Relaxed structures: Ni4Cu

Films of Ni4Cu with (110) faces were cut to different thicknesses. Each has the bulk's composition, and bare surfaces. Indices refer to the conventional cell of the ordered crystal (I4/m). On the cubic axes of the simpler crystal in which Ni and Cu aren't told apart, (110) is of the type {210}. The in-plane lattice was held at the bulk's, and all atoms relaxed.

Ni4Cu (I4/m), spin-polarized, relaxed in PBEsol:
{"group": "I4/m", "cell": {"a": 5.503, "c": 3.481}, "sites": [["Cu", "2a", 0, 0, 0], ["Ni", "8h", 0.1, 0.698, 0.5]]}

The (110) surface of Ni4Cu (I4/m), 3.9 Å film, spin-polarized, relaxed in PBEsol:
5
Lattice="3.4805 0 0 -1.7402 3.8913 0 0 0 16.1292" pbc="T T F"
Ni 0 0.816 6.636
Ni 1.74 2.331 7.286
Cu 1.74 0.005 8.065
Ni 0 1.57 8.843
Ni 1.74 3.086 9.493

The (110) surface of Ni4Cu (I4/m), 7.8 Å film, spin-polarized, relaxed in PBEsol:
10
Lattice="3.4805 0 0 -1.7402 3.8913 0 0 0 20.0203" pbc="T T F"
Ni 0 0.827 6.635
Ni 1.74 2.334 7.288
Cu 0 3.867 8.021
Ni 0 1.571 8.856
Ni 1.74 3.121 9.635
Ni 1.74 0.786 10.385
Ni 0 2.336 11.164
Cu 0 0.039 12
Ni 1.74 1.572 12.732
Ni 0 3.079 13.385

The (110) surface of Ni4Cu (I4/m), 11.7 Å film, spin-polarized, relaxed in PBEsol:
15
Lattice="3.4805 0 0 -1.7402 3.8913 0 0 0 23.9115" pbc="T T F"
Ni 0 0.829 6.634
Ni 1.74 2.336 7.288
Cu 0 3.867 8.017
Ni 0 1.57 8.852
Ni 1.74 3.123 9.631
Ni 1.74 0.795 10.385
Ni 0 2.335 11.167
Cu 0 0.01 11.956
Ni 1.74 1.577 12.744
Ni 0 3.116 13.527
Ni 0 0.789 14.28
Ni 1.74 2.342 15.059
Cu 1.74 0.044 15.894
Ni 0 1.576 16.624
Ni 1.74 3.083 17.277
